Relaxed structures from a DFT study of Ag on Y's site in Y2O3 (Ia-3)

They can include metastable forms and reference structures, such as a clean host or a free molecule. Learned potentials proposed many of the starting structures, and made any amorphous part.

A periodic cell (AgO96Y63, atomic moments summing to 1.8 μB), relaxed in r2SCAN:
160
Lattice="-10.6087 -10.6087 0 -10.6087 0 -10.6087 0 -10.6087 -10.6087" pbc="T T T"
O -12.092 -11.983 -20.187
O -14.866 -14.413 -19.845
O -17.291 -16.954 -19.719
Y -13.602 -15.906 -18.567
Y -12.896 -10.614 -18.578
Y -15.913 -13.258 -18.221
Y -10.591 -7.962 -18.224
O -17.292 -14.867 -17.402
O -14.53 -11.649 -17.412
O -9.221 -9.561 -17.4
O -16.954 -19.719 -17.29
O -14.868 -17.402 -17.292
O -11.648 -12.104 -17.299
O -19.719 -17.29 -16.954
O -14.42 -14.531 -16.958
O -12.097 -9.23 -16.968
Y -13.259 -18.22 -15.913
Y -15.91 -15.91 -15.91
Y -18.567 -13.602 -15.906
Y -13.26 -12.914 -15.917
Y -10.605 -10.608 -15.918
Y -7.954 -8.301 -15.905
O -14.413 -19.844 -14.866
O -17.402 -17.291 -14.867
O -12.104 -14.535 -14.87
O -9.117 -11.987 -14.87
O -14.419 -9.232 -14.871
O -11.65 -17.412 -14.53
O -16.958 -14.42 -14.532
O -14.87 -12.103 -14.535
O -9.566 -9.117 -14.533
O -11.652 -6.801 -14.539
O -14.532 -16.958 -14.42
O -19.845 -14.866 -14.413
O -9.232 -14.871 -14.419
O -11.986 -11.649 -14.424
O -6.679 -9.565 -14.416
Y -15.906 -18.567 -13.602
Y -10.611 -13.261 -13.607
Y -18.221 -15.913 -13.259
Y -12.914 -15.916 -13.26
Y -13.606 -10.61 -13.262
Y -8.302 -10.609 -13.26
Y -2.994 -10.625 -13.256
Y -12.917 -5.312 -13.264
Y -10.613 -18.577 -12.896
Y -15.917 -13.259 -12.914
Y -5.312 -13.263 -12.917
Y -10.608 -7.957 -12.916
O -11.984 -20.186 -12.093
O -9.23 -16.968 -12.096
O -14.535 -14.87 -12.104
O -6.685 -11.651 -12.101
O -17.299 -11.648 -12.105
O -11.987 -9.567 -12.103
O -9.231 -6.348 -12.101
O -11.65 -14.424 -11.986
O -20.187 -12.092 -11.983
O -9.568 -12.103 -11.987
O -14.869 -9.116 -11.987
O -4.25 -9.121 -11.988
O -6.346 -6.799 -11.986
O -11.657 -3.817 -11.996
O -6.801 -14.538 -11.652
O -3.818 -11.996 -11.657
O -9.115 -9.23 -11.65
O -12.101 -6.685 -11.652
O -12.104 -17.298 -11.648
O -17.412 -14.53 -11.65
O -14.424 -11.985 -11.65
Y -7.962 -18.224 -10.592
Y -10.608 -15.917 -10.606
Y -13.262 -13.606 -10.611
Y -18.578 -12.896 -10.614
Y -7.958 -12.915 -10.608
Y -15.918 -10.605 -10.608
Y -10.609 -10.609 -10.609
Y -5.3 -10.612 -10.609
Y -13.26 -8.302 -10.61
Y -2.64 -8.322 -10.605
Y -7.956 -7.611 -10.607
Y -10.609 -5.3 -10.613
Y -5.304 -5.304 -10.609
Y -13.256 -2.993 -10.625
O -9.117 -14.532 -9.566
O -12.103 -11.987 -9.568
O -17.4 -9.221 -9.562
O -6.793 -9.232 -9.568
O -14.416 -6.679 -9.566
O -3.805 -6.688 -9.568
O -9.113 -3.919 -9.57
O -9.562 -17.399 -9.222
O -14.872 -14.418 -9.232
O -16.968 -12.096 -9.23
O -6.349 -12.101 -9.231
O -11.65 -9.115 -9.23
O -1.031 -9.124 -9.234
O -9.568 -6.793 -9.232
O -11.987 -14.869 -9.117
O -9.23 -11.65 -9.115
O -14.533 -9.566 -9.117
O -3.919 -9.569 -9.113
O -6.682 -6.347 -9.114
O -11.988 -4.25 -9.121
O -9.234 -1.032 -9.125
Y -10.609 -13.26 -8.302
Y -15.906 -7.954 -8.301
Y -5.301 -7.958 -8.304
Y -10.605 -2.64 -8.322
Y -8.301 -15.905 -7.954
Y -18.224 -10.591 -7.962
Y -12.915 -10.608 -7.958
Y -7.611 -10.607 -7.956
Y -8.304 -5.301 -7.958
Y -2.997 -5.304 -7.959
Y -10.607 -7.956 -7.611
Y -5.311 -2.651 -7.616
O -14.538 -11.652 -6.801
O -9.232 -9.568 -6.793
O -1.373 -6.351 -6.805
O -11.986 -6.346 -6.799
O -6.686 -4.259 -6.798
O -9.566 -14.416 -6.679
O -11.652 -12.101 -6.685
O -6.348 -9.114 -6.682
O -4.259 -6.798 -6.686
O -9.568 -3.805 -6.688
O -3.816 -3.926 -6.35
O -6.805 -1.373 -6.352
O -6.799 -11.986 -6.346
O -12.101 -9.23 -6.348
O -9.114 -6.682 -6.348
Y -13.264 -12.917 -5.313
Y -10.613 -10.609 -5.3
Y -5.305 -10.609 -5.304
Y -7.958 -8.303 -5.301
Y -2.651 -7.616 -5.311
Y -10.609 -5.304 -5.304
Y -5.308 -5.307 -5.308
Y 0 -5.304 -5.305
Y -7.959 -2.997 -5.304
Y -5.305 0 -5.305
O -6.798 -6.686 -4.259
O -1.498 -3.927 -4.263
O -9.121 -11.987 -4.25
O -9.57 -9.114 -3.919
O -6.35 -3.815 -3.926
O -4.263 -1.498 -3.927
O -11.996 -11.657 -3.818
O -6.688 -9.568 -3.805
O -3.926 -6.35 -3.816
Y -10.625 -13.256 -2.994
Y -5.304 -7.959 -2.997
Y -7.616 -5.311 -2.651
Y -8.322 -10.604 -2.64
O -3.927 -4.263 -1.498
O -6.352 -6.804 -1.373
O -9.125 -9.234 -1.032
Y -5.305 -5.304 0
Ag 0 0 0

A periodic cell (AgO96Y63, charge +2), relaxed in r2SCAN:
160
Lattice="-10.6087 -10.6087 0 -10.6087 0 -10.6087 0 -10.6087 -10.6087" pbc="T T T"
O -11.962 -11.905 -20.322
O -14.858 -14.403 -19.854
O -17.304 -16.961 -19.726
Y -13.603 -15.901 -18.564
Y -12.903 -10.63 -18.556
Y -15.922 -13.263 -18.224
Y -10.558 -7.949 -18.214
O -17.298 -14.867 -17.404
O -14.527 -11.652 -17.423
O -9.224 -9.574 -17.399
O -16.96 -19.727 -17.304
O -14.867 -17.404 -17.299
O -11.658 -12.108 -17.338
O -19.727 -17.304 -16.96
O -14.428 -14.534 -16.964
O -12.106 -9.231 -17.031
Y -13.263 -18.223 -15.922
Y -15.917 -15.917 -15.917
Y -18.564 -13.603 -15.901
Y -13.267 -12.927 -15.917
Y -10.608 -10.615 -15.908
Y -7.949 -8.304 -15.894
O -14.403 -19.853 -14.859
O -17.404 -17.298 -14.868
O -12.108 -14.542 -14.873
O -9.125 -11.987 -14.875
O -14.413 -9.234 -14.877
O -11.652 -17.423 -14.527
O -16.963 -14.428 -14.535
O -14.872 -12.108 -14.542
O -9.572 -9.121 -14.54
O -11.651 -6.801 -14.543
O -14.535 -16.963 -14.429
O -19.853 -14.859 -14.403
O -9.234 -14.877 -14.413
O -11.991 -11.654 -14.44
O -6.675 -9.567 -14.417
Y -15.901 -18.564 -13.604
Y -10.612 -13.264 -13.606
Y -18.224 -15.922 -13.263
Y -12.927 -15.916 -13.267
Y -3.004 -10.66 -13.268
Y -13.606 -10.612 -13.264
Y -8.304 -10.611 -13.257
Y -12.914 -5.324 -13.269
Y -10.631 -18.556 -12.904
Y -15.916 -13.267 -12.927
Y -5.324 -13.269 -12.914
Y -10.607 -7.961 -12.914
O -9.231 -17.031 -12.106
O -14.542 -14.872 -12.108
O -17.338 -11.658 -12.108
O -6.678 -11.645 -12.097
O -11.989 -9.566 -12.105
O -9.231 -6.343 -12.093
O -11.907 -20.321 -11.962
O -11.654 -14.44 -11.991
O -9.566 -12.105 -11.989
O -14.875 -9.125 -11.987
O -4.187 -9.112 -11.987
O -6.34 -6.805 -11.984
O -11.644 -3.819 -11.994
O -20.322 -11.963 -11.906
O -12.108 -17.337 -11.658
O -17.423 -14.527 -11.652
O -6.801 -14.542 -11.651
O -14.44 -11.991 -11.654
O -9.113 -9.229 -11.651
O -3.819 -11.993 -11.644
O -12.097 -6.678 -11.646
Y -13.268 -3.003 -10.66
Y -7.95 -18.214 -10.558
Y -10.615 -15.907 -10.608
Y -13.264 -13.606 -10.612
Y -18.556 -12.903 -10.631
Y -7.961 -12.914 -10.607
Y -15.907 -10.608 -10.615
Y -10.609 -10.609 -10.609
Y -5.311 -10.61 -10.603
Y -13.257 -8.304 -10.611
Y -2.662 -8.314 -10.588
Y -7.954 -7.612 -10.606
Y -10.603 -5.31 -10.61
Y -5.305 -5.304 -10.609
O -9.121 -14.54 -9.572
O -12.105 -11.989 -9.566
O -17.399 -9.225 -9.574
O -6.778 -9.227 -9.564
O -14.416 -6.675 -9.567
O -3.795 -6.691 -9.566
O -9.11 -3.88 -9.56
O -0.896 -9.254 -9.312
O -9.311 -0.897 -9.255
O -9.574 -17.399 -9.224
O -14.877 -14.413 -9.234
O -17.031 -12.106 -9.231
O -6.343 -12.092 -9.231
O -11.651 -9.113 -9.229
O -9.564 -6.778 -9.227
O -11.987 -14.875 -9.125
O -9.229 -11.652 -9.113
O -14.54 -9.572 -9.121
O -3.88 -9.56 -9.11
O -6.676 -6.345 -9.11
O -11.987 -4.186 -9.112
Y -10.611 -13.257 -8.304
Y -5.302 -7.951 -8.291
Y -15.894 -7.949 -8.304
Y -10.587 -2.661 -8.315
Y -12.914 -10.607 -7.961
Y -7.612 -10.606 -7.954
Y -8.291 -5.302 -7.951
Y -2.994 -5.295 -7.955
Y -8.303 -15.894 -7.949
Y -18.214 -10.558 -7.95
Y -10.606 -7.954 -7.612
Y -5.317 -2.654 -7.614
O -14.542 -11.651 -6.801
O -9.227 -9.564 -6.778
O -1.364 -6.359 -6.815
O -11.984 -6.34 -6.805
O -6.683 -4.255 -6.79
O -9.567 -14.417 -6.676
O -11.645 -12.097 -6.678
O -6.346 -9.11 -6.676
O -4.255 -6.79 -6.683
O -9.565 -3.795 -6.691
O -3.814 -3.92 -6.35
O -6.815 -1.365 -6.36
O -6.804 -11.984 -6.341
O -12.093 -9.231 -6.343
O -9.11 -6.676 -6.346
Y -13.269 -12.914 -5.324
Y -10.61 -10.603 -5.31
Y -5.305 -10.609 -5.305
Y -7.951 -8.291 -5.301
Y -2.653 -7.614 -5.317
Y -10.609 -5.304 -5.305
Y -5.301 -5.301 -5.301
Y 0 -5.305 -5.305
Y -7.955 -2.994 -5.296
Y -5.304 0 -5.305
O -6.79 -6.683 -4.255
O -1.491 -3.914 -4.258
O -9.112 -11.987 -4.187
O -9.56 -9.11 -3.88
O -6.35 -3.814 -3.919
O -4.258 -1.491 -3.914
O -11.993 -11.644 -3.819
O -6.691 -9.566 -3.795
O -3.919 -6.351 -3.814
Y -10.66 -13.268 -3.004
Y -5.295 -7.955 -2.994
Y -8.315 -10.588 -2.661
Y -7.614 -5.317 -2.654
O -3.914 -4.257 -1.492
O -6.36 -6.815 -1.364
O -9.255 -9.312 -0.896
Y -5.304 -5.305 0
Ag -0.001 0 0

A periodic cell (AgO96Y63, charge -4), relaxed in r2SCAN:
160
Lattice="-10.6087 -10.6087 0 -10.6087 0 -10.6087 0 -10.6087 -10.6087" pbc="T T T"
Ag -20.576 -20.586 -20.581
O -12.266 -12.093 -19.978
O -14.87 -14.421 -19.826
O -17.261 -16.921 -19.682
Y -13.596 -15.911 -18.559
Y -12.894 -10.545 -18.599
Y -10.535 -8.008 -18.278
Y -15.874 -13.238 -18.217
O -17.253 -14.845 -17.383
O -14.51 -11.633 -17.392
O -16.921 -19.68 -17.263
O -14.844 -17.382 -17.254
O -9.162 -9.566 -17.257
O -11.624 -12.101 -17.216
O -19.68 -17.262 -16.924
O -14.392 -14.517 -16.944
O -12.038 -9.241 -16.832
Y -13.237 -18.216 -15.875
Y -21.213 -15.918 -15.917
Y -15.889 -15.889 -15.89
Y -18.558 -13.597 -15.913
Y -13.235 -12.891 -15.905
Y -10.578 -10.61 -15.896
Y -7.939 -8.283 -15.886
O -14.42 -19.824 -14.87
O -12.086 -14.53 -14.862
O -14.425 -9.22 -14.874
O -17.382 -17.252 -14.845
O -9.087 -12.003 -14.836
O -11.632 -17.39 -14.511
O -16.943 -14.392 -14.518
O -14.86 -12.086 -14.531
O -9.539 -9.109 -14.485
O -11.646 -6.797 -14.525
O -14.517 -16.942 -14.394
O -19.824 -14.871 -14.423
O -9.219 -14.871 -14.427
O -11.97 -11.658 -14.373
O -6.676 -9.556 -14.399
Y -15.911 -18.558 -13.598
Y -10.591 -13.268 -13.599
Y -13.596 -10.591 -13.27
Y -8.294 -10.611 -13.254
Y -12.936 -5.303 -13.273
Y -18.215 -15.873 -13.238
Y -12.891 -15.903 -13.236
Y -2.969 -10.586 -13.247
Y -10.543 -18.595 -12.898
Y -5.303 -13.27 -12.938
Y -15.904 -13.234 -12.892
Y -10.607 -7.958 -12.918
O -12.09 -19.975 -12.27
O -14.53 -14.86 -12.087
O -19.974 -12.271 -12.092
O -6.694 -11.677 -12.12
O -17.213 -11.622 -12.102
O -11.974 -9.567 -12.099
O -9.227 -6.362 -12.126
O -9.242 -16.825 -12.04
O -11.659 -14.37 -11.972
O -9.566 -12.098 -11.978
O -14.832 -9.085 -12.005
O -4.348 -9.143 -12.001
O -6.354 -6.779 -11.983
O -11.672 -3.825 -12.001
O -14.37 -11.97 -11.661
O -3.823 -11.999 -11.673
O -12.119 -6.696 -11.681
O -12.1 -17.214 -11.625
O -17.389 -14.508 -11.631
O -6.796 -14.522 -11.647
O -9.115 -9.235 -11.64
Y -2.651 -8.27 -10.662
Y -10.61 -15.894 -10.58
Y -5.308 -15.914 -10.606
Y -13.268 -13.596 -10.592
Y -7.957 -12.916 -10.609
Y -15.893 -10.577 -10.612
Y -10.605 -10.606 -10.608
Y -5.309 -10.626 -10.625
Y -13.251 -8.294 -10.612
Y -7.964 -7.608 -10.613
Y -10.624 -5.31 -10.629
Y -5.323 -5.282 -10.594
Y -13.246 -2.971 -10.588
Y -8.005 -18.277 -10.538
Y -18.595 -12.894 -10.54
O -12.097 -11.975 -9.568
O -17.253 -9.16 -9.569
O -6.837 -9.242 -9.589
O -14.397 -6.676 -9.558
O -3.88 -6.669 -9.601
O -9.127 -4.037 -9.645
O -9.108 -14.483 -9.541
O -9.566 -17.257 -9.165
O -14.871 -14.424 -9.221
O -6.361 -12.124 -9.229
O -16.822 -12.035 -9.243
O -11.637 -9.116 -9.237
O -9.587 -6.838 -9.243
O -12.003 -14.832 -9.087
O -9.234 -11.638 -9.118
O -4.035 -9.639 -9.127
O -14.481 -9.539 -9.11
O -6.71 -6.358 -9.12
O -11.999 -4.35 -9.145
O -1.54 -8.647 -8.917
O -8.89 -1.568 -8.615
Y -10.609 -13.252 -8.296
Y -5.306 -7.978 -8.338
Y -15.883 -7.939 -8.285
Y -10.659 -2.652 -8.271
Y -12.915 -10.607 -7.96
Y -7.608 -10.611 -7.966
Y -18.276 -10.535 -8.008
Y -8.337 -5.306 -7.981
Y -2.989 -5.348 -7.969
Y -8.283 -15.885 -7.942
Y -10.61 -7.965 -7.609
Y -5.318 -2.621 -7.614
O -14.52 -11.645 -6.797
O -9.241 -9.589 -6.839
O -11.982 -6.355 -6.781
O -1.377 -6.301 -6.755
O -6.702 -4.268 -6.826
O -9.556 -14.398 -6.678
O -11.676 -12.119 -6.697
O -6.358 -9.118 -6.712
O -4.268 -6.823 -6.703
O -9.603 -3.886 -6.671
O -6.78 -11.983 -6.357
O -12.123 -9.227 -6.363
O -9.117 -6.711 -6.36
O -3.824 -3.947 -6.353
O -6.746 -1.378 -6.297
Y -7.969 -2.987 -5.355
Y -13.269 -12.935 -5.304
Y -15.913 -10.604 -5.309
Y -10.626 -10.624 -5.311
Y -5.283 -10.593 -5.325
Y -7.978 -8.337 -5.307
Y -2.623 -7.613 -5.32
Y -10.592 -5.325 -5.284
Y -5.325 -5.324 -5.326
O -9.142 -12 -4.349
O -6.824 -6.701 -4.27
O -1.506 -3.943 -4.269
O -9.642 -9.125 -4.039
O -6.669 -9.602 -3.884
O -6.352 -3.824 -3.95
O -4.265 -1.506 -3.943
O -11.997 -11.673 -3.825
O -3.948 -6.352 -3.827
Y -10.585 -13.247 -2.972
Y -5.35 -7.968 -2.99
Y -8.271 -10.661 -2.65
Y -7.613 -5.317 -2.624
O -8.634 -8.901 -1.556
O -3.942 -4.267 -1.509
O -6.299 -6.75 -1.379

A periodic cell (AgO96Y63, charge -3, atomic moments summing to 0.6 μB), relaxed in r2SCAN:
160
Lattice="-10.6087 -10.6087 0 -10.6087 0 -10.6087 0 -10.6087 -10.6087" pbc="T T T"
Ag -20.672 -20.672 -20.672
O -12.272 -12.103 -19.989
O -14.881 -14.431 -19.832
O -17.275 -16.935 -19.693
Y -13.603 -15.915 -18.567
Y -12.906 -10.581 -18.595
Y -10.549 -8 -18.258
Y -15.887 -13.248 -18.218
O -17.268 -14.855 -17.392
O -14.529 -11.641 -17.387
O -16.935 -19.693 -17.275
O -14.855 -17.392 -17.269
O -9.189 -9.58 -17.287
O -11.629 -12.103 -17.228
O -19.693 -17.275 -16.935
O -14.401 -14.525 -16.949
O -12.058 -9.233 -16.879
Y -13.248 -18.218 -15.888
Y -15.899 -15.899 -15.9
Y -18.566 -13.604 -15.916
Y -13.245 -12.898 -15.908
Y -10.596 -10.609 -15.897
Y -7.948 -8.294 -15.894
O -14.431 -19.832 -14.881
O -17.392 -17.268 -14.855
O -12.092 -14.528 -14.866
O -14.423 -9.226 -14.871
O -9.096 -11.998 -14.843
O -11.641 -17.386 -14.529
O -16.948 -14.401 -14.525
O -14.865 -12.092 -14.528
O -9.55 -9.11 -14.495
O -11.648 -6.802 -14.53
O -14.524 -16.949 -14.402
O -19.832 -14.881 -14.431
O -9.226 -14.871 -14.423
O -11.98 -11.656 -14.381
O -6.683 -9.565 -14.41
Y -15.915 -18.567 -13.604
Y -10.599 -13.263 -13.601
Y -13.601 -10.6 -13.263
Y -8.298 -10.611 -13.254
Y -2.98 -10.594 -13.253
Y -12.93 -5.305 -13.269
Y -18.217 -15.888 -13.248
Y -12.898 -15.907 -13.246
Y -10.581 -18.594 -12.907
Y -5.305 -13.269 -12.931
Y -15.907 -13.245 -12.898
Y -10.607 -7.957 -12.915
O -12.103 -19.988 -12.273
O -9.233 -16.879 -12.058
O -14.528 -14.866 -12.092
O -19.988 -12.273 -12.103
O -6.694 -11.67 -12.112
O -17.227 -11.629 -12.103
O -11.978 -9.568 -12.099
O -9.225 -6.359 -12.118
O -11.656 -14.381 -11.98
O -9.568 -12.099 -11.978
O -14.842 -9.097 -11.998
O -4.343 -9.144 -11.997
O -6.351 -6.788 -11.986
O -11.67 -3.829 -12.001
O -14.381 -11.98 -11.656
O -3.829 -12.001 -11.671
O -12.111 -6.694 -11.671
O -12.102 -17.228 -11.63
O -17.386 -14.529 -11.641
O -6.802 -14.53 -11.648
O -9.115 -9.234 -11.641
Y -2.645 -8.299 -10.658
Y -10.609 -15.897 -10.597
Y -13.263 -13.601 -10.6
Y -18.594 -12.907 -10.581
Y -7.957 -12.915 -10.607
Y -15.896 -10.597 -10.609
Y -10.607 -10.607 -10.607
Y -5.305 -10.623 -10.615
Y -13.254 -8.298 -10.611
Y -7.959 -7.61 -10.612
Y -10.615 -5.306 -10.623
Y -5.309 -5.297 -10.602
Y -13.253 -2.981 -10.594
Y -8 -18.258 -10.55
O -12.099 -11.978 -9.568
O -17.287 -9.19 -9.58
O -6.826 -9.239 -9.577
O -14.41 -6.683 -9.566
O -3.845 -6.678 -9.582
O -9.123 -3.999 -9.604
O -9.11 -14.495 -9.55
O -9.58 -17.287 -9.19
O -14.871 -14.423 -9.226
O -16.878 -12.058 -9.233
O -6.358 -12.118 -9.226
O -11.64 -9.115 -9.234
O -9.576 -6.827 -9.239
O -11.998 -14.842 -9.097
O -9.234 -11.641 -9.115
O -3.999 -9.604 -9.123
O -14.494 -9.55 -9.11
O -1.328 -8.862 -9.069
O -6.697 -6.354 -9.119
O -11.997 -4.344 -9.144
O -9.068 -1.328 -8.863
Y -10.61 -13.254 -8.298
Y -5.305 -7.972 -8.324
Y -15.894 -7.948 -8.294
Y -10.657 -2.645 -8.299
Y -12.914 -10.607 -7.957
Y -7.61 -10.611 -7.959
Y -18.257 -10.55 -8
Y -8.324 -5.305 -7.972
Y -2.991 -5.331 -7.965
Y -8.294 -15.895 -7.948
Y -10.611 -7.959 -7.61
Y -5.316 -2.633 -7.617
O -14.53 -11.649 -6.802
O -9.239 -9.576 -6.827
O -11.986 -6.351 -6.789
O -1.374 -6.333 -6.784
O -6.694 -4.264 -6.816
O -9.565 -14.41 -6.683
O -11.67 -12.111 -6.694
O -6.354 -9.119 -6.697
O -4.264 -6.816 -6.695
O -9.581 -3.846 -6.679
O -6.788 -11.986 -6.352
O -12.118 -9.226 -6.359
O -9.119 -6.697 -6.354
O -3.822 -3.942 -6.354
O -6.784 -1.374 -6.333
Y -13.269 -12.931 -5.306
Y -10.622 -10.615 -5.306
Y -5.297 -10.602 -5.31
Y -7.971 -8.324 -5.305
Y -2.633 -7.617 -5.316
Y -10.602 -5.31 -5.298
Y -5.318 -5.318 -5.318
Y -0.001 -5.312 -5.312
Y -7.965 -2.991 -5.332
Y -5.312 -0.001 -5.312
O -9.144 -11.997 -4.344
O -6.816 -6.694 -4.265
O -1.511 -3.948 -4.277
O -9.604 -9.123 -4
O -6.354 -3.822 -3.942
O -4.277 -1.511 -3.948
O -12.001 -11.67 -3.829
O -6.678 -9.582 -3.846
O -3.942 -6.354 -3.823
Y -10.594 -13.253 -2.981
Y -5.331 -7.965 -2.991
Y -8.299 -10.658 -2.646
Y -7.617 -5.316 -2.633
O -3.948 -4.277 -1.511
O -6.333 -6.784 -1.374
O -8.862 -9.069 -1.329
Y -5.312 -5.312 -0.002

A periodic cell (AgO96Y63, charge -1, atomic moments summing to 0.9 μB), relaxed in r2SCAN:
160
Lattice="-10.6087 -10.6087 0 -10.6087 0 -10.6087 0 -10.6087 -10.6087" pbc="T T T"
O -12.127 -11.965 -20.159
O -14.866 -14.414 -19.845
O -17.284 -16.958 -19.72
Y -13.597 -15.904 -18.574
Y -12.899 -10.557 -18.58
Y -15.901 -13.25 -18.224
Y -10.62 -7.949 -18.206
O -17.278 -14.869 -17.414
O -14.528 -11.641 -17.405
O -9.222 -9.564 -17.396
O -16.949 -19.717 -17.29
O -14.864 -17.399 -17.292
O -11.639 -12.085 -17.292
O -14.408 -14.528 -16.963
O -19.705 -17.274 -16.94
O -12.09 -9.229 -16.883
Y -13.256 -18.219 -15.911
Y -15.902 -15.904 -15.912
Y -18.565 -13.607 -15.928
Y -13.249 -12.903 -15.926
Y -10.6 -10.605 -15.909
Y -7.952 -8.297 -15.913
O -14.412 -19.842 -14.869
O -17.394 -17.286 -14.872
O -12.099 -14.533 -14.872
O -9.109 -11.992 -14.859
O -14.431 -9.23 -14.862
O -11.643 -17.418 -14.532
O -16.949 -14.411 -14.54
O -14.859 -12.099 -14.539
O -9.556 -9.109 -14.527
O -11.652 -6.796 -14.523
O -14.528 -16.958 -14.419
O -19.829 -14.885 -14.443
O -9.233 -14.873 -14.418
O -11.98 -11.653 -14.414
O -6.682 -9.569 -14.419
Y -15.91 -18.57 -13.604
Y -10.61 -13.263 -13.603
Y -18.214 -15.901 -13.264
Y -12.903 -15.921 -13.26
Y -13.601 -10.608 -13.263
Y -8.303 -10.607 -13.259
Y -12.923 -5.303 -13.261
Y -2.986 -10.62 -13.243
Y -10.61 -18.613 -12.883
Y -15.897 -13.259 -12.917
Y -5.314 -13.263 -12.917
Y -10.605 -7.951 -12.914
O -11.999 -20.177 -12.08
O -9.232 -16.972 -12.092
O -14.521 -14.876 -12.099
O -19.996 -12.296 -12.128
O -6.697 -11.66 -12.106
O -17.236 -11.635 -12.108
O -11.983 -9.563 -12.104
O -9.228 -6.339 -12.106
O -11.641 -14.426 -11.983
O -9.57 -12.101 -11.985
O -14.861 -9.111 -11.986
O -4.28 -9.131 -11.995
O -6.35 -6.8 -11.988
O -11.669 -3.816 -12
O -12.104 -17.291 -11.653
O -17.382 -14.538 -11.658
O -14.397 -11.987 -11.65
O -3.834 -11.993 -11.658
O -6.805 -14.539 -11.649
O -9.117 -9.229 -11.649
O -12.1 -6.681 -11.65
Y -7.966 -18.246 -10.598
Y -10.611 -15.935 -10.6
Y -13.255 -13.612 -10.608
Y -18.566 -12.912 -10.629
Y -7.963 -12.919 -10.607
Y -15.902 -10.61 -10.606
Y -10.609 -10.609 -10.609
Y -5.316 -10.608 -10.612
Y -13.256 -8.299 -10.611
Y -2.652 -8.305 -10.589
Y -7.963 -7.606 -10.61
Y -10.608 -5.283 -10.618
Y -5.305 -5.304 -10.609
Y -13.252 -2.971 -10.62
O -9.119 -14.537 -9.568
O -12.101 -11.988 -9.569
O -17.385 -9.225 -9.56
O -6.821 -9.231 -9.568
O -14.414 -6.679 -9.569
O -3.837 -6.679 -9.56
O -9.114 -3.927 -9.565
O -9.549 -17.401 -9.218
O -14.868 -14.418 -9.23
O -16.939 -12.087 -9.223
O -6.357 -12.106 -9.232
O -11.648 -9.117 -9.233
O -9.577 -6.792 -9.235
O -11.991 -14.879 -9.112
O -9.236 -11.654 -9.114
O -14.522 -9.558 -9.112
O -3.983 -9.583 -9.11
O -1.224 -8.919 -9.088
O -6.697 -6.342 -9.119
O -11.987 -4.246 -9.126
O -9.219 -1.041 -9.138
Y -10.614 -13.267 -8.305
Y -15.904 -7.954 -8.301
Y -5.321 -7.958 -8.301
Y -10.608 -2.604 -8.335
Y -8.295 -15.914 -7.957
Y -18.233 -10.598 -7.975
Y -12.915 -10.611 -7.959
Y -7.617 -10.61 -7.955
Y -8.315 -5.296 -7.958
Y -3.004 -5.317 -7.954
Y -10.609 -7.955 -7.616
Y -5.309 -2.648 -7.614
O -14.537 -11.649 -6.799
O -9.238 -9.564 -6.804
O -11.985 -6.344 -6.8
O -1.389 -6.332 -6.775
O -6.69 -4.26 -6.799
O -9.566 -14.421 -6.694
O -11.662 -12.109 -6.691
O -6.359 -9.119 -6.679
O -4.269 -6.807 -6.678
O -9.575 -3.8 -6.686
O -6.788 -11.987 -6.356
O -12.11 -9.226 -6.359
O -9.119 -6.684 -6.346
O -3.825 -3.931 -6.347
O -6.806 -1.376 -6.349
Y -13.267 -12.921 -5.305
Y -10.618 -10.613 -5.309
Y -5.305 -10.609 -5.305
Y -7.969 -8.315 -5.293
Y -2.654 -7.611 -5.29
Y -10.609 -5.305 -5.305
Y -5.316 -5.313 -5.306
Y 0 -5.304 -5.305
Y -7.962 -2.998 -5.307
Y -5.305 0 -5.305
O -9.129 -11.988 -4.334
O -6.811 -6.69 -4.255
O -1.513 -3.943 -4.278
O -9.579 -9.133 -3.926
O -6.355 -3.819 -3.926
O -4.269 -1.501 -3.928
O -11.996 -11.654 -3.822
O -6.69 -9.577 -3.813
O -3.94 -6.349 -3.804
Y -10.598 -13.269 -3.012
Y -5.317 -7.968 -2.994
Y -8.319 -10.66 -2.638
Y -7.622 -5.314 -2.644
O -3.935 -4.26 -1.497
O -6.352 -6.804 -1.373
O -9.091 -9.252 -1.06
Y -5.305 -5.304 0
Ag -0.001 -0.003 -0.002
